Crystal record: KMnCl3 (P21/m)

The starting structure is a calculated one from the Alexandria database (agm003058042).

We optimised the atoms and lattice with plane-wave HSE06 in our DFT code, keeping the symmetry. For comparison we relaxed it with r2SCAN (our DFT code) and the machine-learned potential MACE-MPA-0.

Computing times, on virtual CPUs of a shared AMD EPYC server
Method | k-points | One run
HSE06 (our DFT code) | 4×5×4 | 86 s on 6 CPUs
HSE06 (VASP) | 2×3×2 | not given
r2SCAN (our DFT code) | 4×5×4 | 2.7 min on 1 CPU
HISS (our DFT code) | 2×3×2 | 86 s on 2 CPUs
MACE-MPA-0 | n/a | under 1 s on 1 CPU
PBEsol+DMFT (w2dynamics) | 6×6×4 | not given
One run is the wall time to compute the 10-atom cell from scratch, at fixed geometry with those k-points, plus any analysis of its bands, orbitals and charges, which differs between methods. Semilocal runs correct the energies, forces and stresses of HSE06 (VASP) and HISS (our DFT code) for a coarse k-mesh, and a single run's time leaves them out. DMFT's k-points and times are for primitive cells, which can have fewer atoms, and one run covers its bands and all the iterations of its loop.

The formation energy's elemental references include antiferromagnetic fcc Mn. Bulk KMnCl3 was computed with parallel spins. At its relaxed geometry under PBEsol, the lower of two antiparallel starts ends about 50 meV per magnetic atom lower, so the moment, gap and stability given are not the ground state's.

data_KMnCl3
_symmetry_space_group_name_H-M 'P21/m'
_symmetry_Int_Tables_number 11
_cell_length_a 7.534
_cell_length_b 5.287
_cell_length_c 8.557
_cell_angle_alpha 90
_cell_angle_beta 108.94
_cell_angle_gamma 90
loop_
_atom_site_label
_atom_site_fract_x
_atom_site_fract_y
_atom_site_fract_z
Cl1 0.8117 0.25 0.338
Cl2 0.5095 0.25 0.6272
Cl3 0.2027 0.25 0.1365
K1 0.0062 0.75 0.2499
Mn1 0.5004 0.25 0.3365

At 0 K, PBEsol in our DFT code finds no imaginary vibration at the zone centre, though MACE-MPA-0 finds it unstable, with imaginary vibration at the zone centre (down to 25i cm⁻¹).

Method | Band gap (eV) | Formation energy (eV/atom) | Spin moment per atom (μB) | Volume per atom (Å³)
HSE06 | 4.96 | −1.808 | 1.00 | 32.24
r2SCAN | 3.08 | −1.863 | 1.00 | 30.84
MACE-MPA-0 | n/a | −1.583 | n/a | 32.33

In HSE06 the conduction edge is mainly Cl s and Mn s. PBEsol in our DFT code disagrees on the band gap, giving 1.67 eV. r2SCAN+rVV10 in our DFT code has no result, as it relaxes the parent to another structure. Dynamical mean-field theory (PBEsol+DMFT in w2dynamics; U = 6.8 eV and J = 0.76 eV on Mn d; a static U of 4 eV on Cl p) describes the paramagnet at 600 K. Such results depend on U and J, and a gap is typically 0.6 eV off. The paramagnet is an insulator, whose states are 48% Mn d just below the gap and 72% just above. It has a gap of about 5.1 eV and unscreened d moments of up to 4.9 μB.